Relaxed structures: SrSnO3

In SrSnO3, one Sn atom in 6 was replaced by As, Pd or W. All runs used one cell of 30 atoms, in which the atoms and the lattice relaxed.

SrSnO3 (Imma), relaxed in r2SCAN+D3(BJ)-ATM:
{"group": "Imma", "cell": {"a": 5.704, "b": 8.031, "c": 5.753}, "sites": [["O", "4e", 0, 0.25, 0.0736], ["O", "8g", 0.25, 0.0403, 0.75], ["Sn", "4a", 0, 0, 0], ["Sr", "4e", 0, 0.25, 0.5072]]}

As substituting for Sn in SrSnO3 (Imma), 1 in 6, relaxed in r2SCAN:
{"group": "C2/m", "cell": {"a": 9.862, "b": 17.09, "c": 5.737, "beta": 125.5}, "sites": [["As", "2d", 0, 0.5, 0.5], ["O", "4i", 0.2403, 0.5, 0.8013], ["O", "8j", 0.0307, 0.4207, 0.2902], ["O", "8j", 0.0376, 0.0834, 0.2866], ["O", "8j", 0.0402, 0.2513, 0.292], ["O", "8j", 0.2498, 0.3363, 0.1799], ["Sn", "2a", 0, 0, 0], ["Sn", "4g", 0, 0.3338, 0], ["Sn", "4h", 0, 0.167, 0.5], ["Sr", "4i", 0.2452, 0.5, 0.2496], ["Sr", "8j", 0.2468, 0.3365, 0.7404]]}

As substituting for Sn in SrSnO3 (Imma), 1 in 6, relaxed in PBEsol:
{"group": "C2/m", "cell": {"a": 9.848, "b": 17.069, "c": 5.735, "beta": 125.49}, "sites": [["As", "2d", 0, 0.5, 0.5], ["O", "4i", 0.2395, 0.5, 0.8072], ["O", "8j", 0.0345, 0.4209, 0.2948], ["O", "8j", 0.0431, 0.0833, 0.2922], ["O", "8j", 0.0457, 0.2513, 0.2975], ["O", "8j", 0.2498, 0.3371, 0.1722], ["Sn", "2a", 0, 0, 0], ["Sn", "4g", 0, 0.3337, 0], ["Sn", "4h", 0, 0.167, 0.5], ["Sr", "4i", 0.2449, 0.5, 0.2511], ["Sr", "8j", 0.2464, 0.3369, 0.7376]]}

As substituting for Sn in SrSnO3 (Imma), 1 in 6, relaxed in r2SCAN+D3(BJ)-ATM:
{"group": "C2/m", "cell": {"a": 9.84, "b": 17.049, "c": 5.726, "beta": 125.51}, "sites": [["As", "2d", 0, 0.5, 0.5], ["O", "4i", 0.2403, 0.5, 0.8018], ["O", "8j", 0.0309, 0.4207, 0.2903], ["O", "8j", 0.0379, 0.0834, 0.287], ["O", "8j", 0.0404, 0.2513, 0.2922], ["O", "8j", 0.2498, 0.3363, 0.1795], ["Sn", "2a", 0, 0, 0], ["Sn", "4g", 0, 0.3338, 0], ["Sn", "4h", 0, 0.167, 0.5], ["Sr", "4i", 0.2452, 0.5, 0.2497], ["Sr", "8j", 0.2469, 0.3364, 0.7404]]}

Pd substituting for Sn in SrSnO3 (Imma), 1 in 6, relaxed in r2SCAN:
{"group": "C2/m", "cell": {"a": 9.85, "b": 17.054, "c": 5.749, "beta": 125.54}, "sites": [["O", "4i", 0.2466, 0.5, 0.8232], ["O", "8j", 0.0383, 0.0833, 0.2871], ["O", "8j", 0.04, 0.2505, 0.2911], ["O", "8j", 0.0415, 0.4177, 0.2948], ["O", "8j", 0.2492, 0.3353, 0.1787], ["Pd", "2d", 0, 0.5, 0.5], ["Sn", "2a", 0, 0, 0], ["Sn", "4g", 0, 0.333, 0], ["Sn", "4h", 0, 0.1667, 0.5], ["Sr", "4i", 0.2447, 0.5, 0.2533], ["Sr", "8j", 0.246, 0.3371, 0.7405]]}

Pd substituting for Sn in SrSnO3 (Imma), 1 in 6, relaxed in PBEsol:
{"group": "C2/m", "cell": {"a": 9.834, "b": 17.014, "c": 5.747, "beta": 125.53}, "sites": [["O", "4i", 0.2456, 0.5, 0.8288], ["O", "8j", 0.0425, 0.0833, 0.2915], ["O", "8j", 0.0451, 0.2507, 0.2961], ["O", "8j", 0.0465, 0.4181, 0.3009], ["O", "8j", 0.2493, 0.3358, 0.1717], ["Pd", "2d", 0, 0.5, 0.5], ["Sn", "2a", 0, 0, 0], ["Sn", "4g", 0, 0.3335, 0], ["Sn", "4h", 0, 0.167, 0.5], ["Sr", "4i", 0.2456, 0.5, 0.2562], ["Sr", "8j", 0.2461, 0.3374, 0.7386]]}

Pd substituting for Sn in SrSnO3 (Imma), 1 in 6, relaxed in r2SCAN+D3(BJ)-ATM:
{"group": "C2/m", "cell": {"a": 9.829, "b": 17.013, "c": 5.739, "beta": 125.56}, "sites": [["O", "4i", 0.2466, 0.5, 0.8234], ["O", "8j", 0.0385, 0.0833, 0.2873], ["O", "8j", 0.0402, 0.2505, 0.2913], ["O", "8j", 0.0416, 0.4177, 0.2949], ["O", "8j", 0.2493, 0.3352, 0.1783], ["Pd", "2d", 0, 0.5, 0.5], ["Sn", "2a", 0, 0, 0], ["Sn", "4g", 0, 0.3331, 0], ["Sn", "4h", 0, 0.1667, 0.5], ["Sr", "4i", 0.2448, 0.5, 0.2533], ["Sr", "8j", 0.2461, 0.337, 0.7406]]}

W substituting for Sn in SrSnO3 (Imma), 1 in 6, spin-polarized, relaxed in r2SCAN:
{"group": "C2/m", "cell": {"a": 9.91, "b": 17.087, "c": 5.748, "beta": 125.37}, "sites": [["O", "4i", 0.2475, 0, 0.1741], ["O", "8j", 0.0396, 0.4181, 0.2942], ["O", "8j", 0.0403, 0.0838, 0.291], ["O", "8j", 0.0405, 0.2511, 0.2918], ["O", "8j", 0.2493, 0.3344, 0.1768], ["Sn", "2a", 0, 0, 0], ["Sn", "4g", 0, 0.3338, 0], ["Sn", "4h", 0, 0.1671, 0.5], ["Sr", "4i", 0.2481, 0, 0.7429], ["Sr", "8j", 0.2494, 0.1652, 0.2567], ["W", "2d", 0, 0.5, 0.5]]}

W substituting for Sn in SrSnO3 (Imma), 1 in 6, spin-polarized, relaxed in PBEsol (doubtful):
{"group": "C2/m", "cell": {"a": 9.928, "b": 17.224, "c": 5.797, "beta": 125.38}, "sites": [["O", "4i", 0.2364, 0.5, 0.8185], ["O", "8j", 0.0458, 0.2516, 0.2976], ["O", "8j", 0.0464, 0.0825, 0.2926], ["O", "8j", 0.0467, 0.4215, 0.3117], ["O", "8j", 0.2482, 0.3393, 0.1652], ["Sn", "2a", 0, 0, 0], ["Sn", "4g", 0, 0.3345, 0], ["Sn", "4h", 0, 0.1665, 0.5], ["Sr", "4i", 0.2451, 0, 0.7346], ["Sr", "8j", 0.2483, 0.1674, 0.2585], ["W", "2d", 0, 0.5, 0.5]]}

W substituting for Sn in SrSnO3 (Imma), 1 in 6, spin-polarized, relaxed in r2SCAN+D3(BJ)-ATM:
{"group": "C2/m", "cell": {"a": 9.887, "b": 17.046, "c": 5.738, "beta": 125.38}, "sites": [["O", "4i", 0.2475, 0, 0.1734], ["O", "8j", 0.0396, 0.418, 0.2939], ["O", "8j", 0.0406, 0.0838, 0.2913], ["O", "8j", 0.0407, 0.251, 0.292], ["O", "8j", 0.2493, 0.3344, 0.1765], ["Sn", "2a", 0, 0, 0], ["Sn", "4g", 0, 0.3337, 0], ["Sn", "4h", 0, 0.1671, 0.5], ["Sr", "4i", 0.2482, 0, 0.743], ["Sr", "8j", 0.2495, 0.1652, 0.2566], ["W", "2d", 0, 0.5, 0.5]]}
